Relaxed structures: Pb5SSe4

Biaxial strain was applied to Pb5SSe4 in the (001) plane. Positive strain is tensile. Indices refer to the conventional cell of the ordered crystal (C2/m). On the cubic axes of the simpler crystal in which S and Se aren't told apart, (001) is of the type {311}. The atoms and the rest of the lattice relaxed, so that the only stress is the imposed one.

Pb5SSe4 (C2/m), relaxed in HSE06 (VASP):
{"group": "C2/m", "cell": {"a": 14.375, "b": 4.332, "c": 10.618, "beta": 119.49}, "sites": [["Pb", "2b", 0, 0.5, 0], ["Pb", "4i", 0.0966, 0, 0.4036], ["Pb", "4i", 0.1977, 0.5, 0.7946], ["S", "2d", 0, 0.5, 0.5], ["Se", "4i", 0.1022, 0, 0.9018], ["Se", "4i", 0.1983, 0.5, 0.3026]]}

Pb5SSe4 (C2/m), relaxed in PBEsol (VASP):
{"group": "C2/m", "cell": {"a": 14.218, "b": 4.287, "c": 10.502, "beta": 119.49}, "sites": [["Pb", "2b", 0, 0.5, 0], ["Pb", "4i", 0.096, 0, 0.4033], ["Pb", "4i", 0.1976, 0.5, 0.7939], ["S", "2d", 0, 0.5, 0.5], ["Se", "4i", 0.1025, 0, 0.9021], ["Se", "4i", 0.198, 0.5, 0.3028]]}

Pb5SSe4 (C2/m), -1% biaxial strain in the (001) plane, relaxed in HSE06 (VASP):
{"group": "C2/m", "cell": {"a": 14.231, "b": 4.289, "c": 10.694, "beta": 119.51}, "sites": [["Pb", "2b", 0, 0.5, 0], ["Pb", "4i", 0.0966, 0, 0.4038], ["Pb", "4i", 0.1978, 0.5, 0.7948], ["S", "2d", 0, 0.5, 0.5], ["Se", "4i", 0.1022, 0, 0.9019], ["Se", "4i", 0.1983, 0.5, 0.3027]]}

Pb5SSe4 (C2/m), -1% biaxial strain in the (001) plane, relaxed in PBEsol (VASP):
{"group": "C2/m", "cell": {"a": 14.076, "b": 4.244, "c": 10.594, "beta": 119.59}, "sites": [["Pb", "2b", 0, 0.5, 0], ["Pb", "4i", 0.0959, 0, 0.4035], ["Pb", "4i", 0.1977, 0.5, 0.794], ["S", "2d", 0, 0.5, 0.5], ["Se", "4i", 0.1026, 0, 0.9023], ["Se", "4i", 0.198, 0.5, 0.3029]]}

Pb5SSe4 (C2/m), -1% biaxial strain in the (001) plane, relaxed in r2SCAN (VASP):
{"group": "C2/m", "cell": {"a": 14.248, "b": 4.297, "c": 10.715, "beta": 119.54}, "sites": [["Pb", "2b", 0, 0.5, 0], ["Pb", "4i", 0.0964, 0, 0.4038], ["Pb", "4i", 0.1978, 0.5, 0.7947], ["S", "2d", 0, 0.5, 0.5], ["Se", "4i", 0.1023, 0, 0.902], ["Se", "4i", 0.1983, 0.5, 0.3028]]}

Pb5SSe4 (C2/m), +1% biaxial strain in the (001) plane, relaxed in HSE06 (VASP):
{"group": "C2/m", "cell": {"a": 14.519, "b": 4.376, "c": 10.548, "beta": 119.5}, "sites": [["Pb", "2b", 0, 0.5, 0], ["Pb", "4i", 0.0967, 0, 0.4033], ["Pb", "4i", 0.1974, 0.5, 0.7943], ["S", "2d", 0, 0.5, 0.5], ["Se", "4i", 0.1021, 0, 0.9016], ["Se", "4i", 0.1982, 0.5, 0.3024]]}

Pb5SSe4 (C2/m), +1% biaxial strain in the (001) plane, relaxed in PBEsol (VASP):
{"group": "C2/m", "cell": {"a": 14.361, "b": 4.33, "c": 10.416, "beta": 119.42}, "sites": [["Pb", "2b", 0, 0.5, 0], ["Pb", "4i", 0.0961, 0, 0.4032], ["Pb", "4i", 0.1975, 0.5, 0.7937], ["S", "2d", 0, 0.5, 0.5], ["Se", "4i", 0.1025, 0, 0.902], ["Se", "4i", 0.1979, 0.5, 0.3027]]}

Pb5SSe4 (C2/m), +1% biaxial strain in the (001) plane, relaxed in r2SCAN (VASP):
{"group": "C2/m", "cell": {"a": 14.536, "b": 4.384, "c": 10.553, "beta": 119.47}, "sites": [["Pb", "2b", 0, 0.5, 0], ["Pb", "4i", 0.0965, 0, 0.4033], ["Pb", "4i", 0.1974, 0.5, 0.7942], ["S", "2d", 0, 0.5, 0.5], ["Se", "4i", 0.1022, 0, 0.9016], ["Se", "4i", 0.1982, 0.5, 0.3025]]}

Pb5SSe4 (C2/m), +2% biaxial strain in the (001) plane, relaxed in HSE06 (VASP):
{"group": "C2/m", "cell": {"a": 14.663, "b": 4.419, "c": 10.476, "beta": 119.53}, "sites": [["Pb", "2b", 0, 0.5, 0], ["Pb", "4i", 0.0968, 0, 0.403], ["Pb", "4i", 0.197, 0.5, 0.794], ["S", "2d", 0, 0.5, 0.5], ["Se", "4i", 0.1021, 0, 0.9014], ["Se", "4i", 0.1982, 0.5, 0.3023]]}

Pb5SSe4 (C2/m), +2% biaxial strain in the (001) plane, relaxed in PBEsol (VASP):
{"group": "C2/m", "cell": {"a": 14.503, "b": 4.373, "c": 10.327, "beta": 119.36}, "sites": [["Pb", "2b", 0, 0.5, 0], ["Pb", "4i", 0.0961, 0, 0.4031], ["Pb", "4i", 0.1974, 0.5, 0.7935], ["S", "2d", 0, 0.5, 0.5], ["Se", "4i", 0.1024, 0, 0.9018], ["Se", "4i", 0.1979, 0.5, 0.3027]]}

Pb5SSe4 (C2/m), +2% biaxial strain in the (001) plane, relaxed in r2SCAN (VASP):
{"group": "C2/m", "cell": {"a": 14.68, "b": 4.427, "c": 10.481, "beta": 119.49}, "sites": [["Pb", "2b", 0, 0.5, 0], ["Pb", "4i", 0.0966, 0, 0.403], ["Pb", "4i", 0.1972, 0.5, 0.7939], ["S", "2d", 0, 0.5, 0.5], ["Se", "4i", 0.1021, 0, 0.9014], ["Se", "4i", 0.1981, 0.5, 0.3024]]}

Pb5SSe4 (C2/m), +2% biaxial strain in the (001) plane, other dimensions held, relaxed in HSE06 (VASP):
{"group": "C2/m", "cell": {"a": 14.662, "b": 4.419, "c": 10.67, "beta": 119.97}, "sites": [["Pb", "2b", 0, 0.5, 0], ["Pb", "4i", 0.0969, 0, 0.4032], ["Pb", "4i", 0.197, 0.5, 0.7943], ["S", "2d", 0, 0.5, 0.5], ["Se", "4i", 0.102, 0, 0.9014], ["Se", "4i", 0.1984, 0.5, 0.3024]]}

Pb5SSe4 (C2/m), +2% biaxial strain in the (001) plane, other dimensions held, relaxed in PBEsol (VASP):
{"group": "C2/m", "cell": {"a": 14.502, "b": 4.373, "c": 10.553, "beta": 119.98}, "sites": [["Pb", "2b", 0, 0.5, 0], ["Pb", "4i", 0.0963, 0, 0.4032], ["Pb", "4i", 0.1973, 0.5, 0.7939], ["S", "2d", 0, 0.5, 0.5], ["Se", "4i", 0.1023, 0, 0.9018], ["Se", "4i", 0.1981, 0.5, 0.3026]]}

Pb5SSe4 (C2/m), +2% biaxial strain in the (001) plane, other dimensions held, relaxed in r2SCAN (VASP):
{"group": "C2/m", "cell": {"a": 14.68, "b": 4.427, "c": 10.683, "beta": 119.98}, "sites": [["Pb", "2b", 0, 0.5, 0], ["Pb", "4i", 0.0967, 0, 0.4033], ["Pb", "4i", 0.1972, 0.5, 0.7942], ["S", "2d", 0, 0.5, 0.5], ["Se", "4i", 0.1021, 0, 0.9014], ["Se", "4i", 0.1983, 0.5, 0.3025]]}
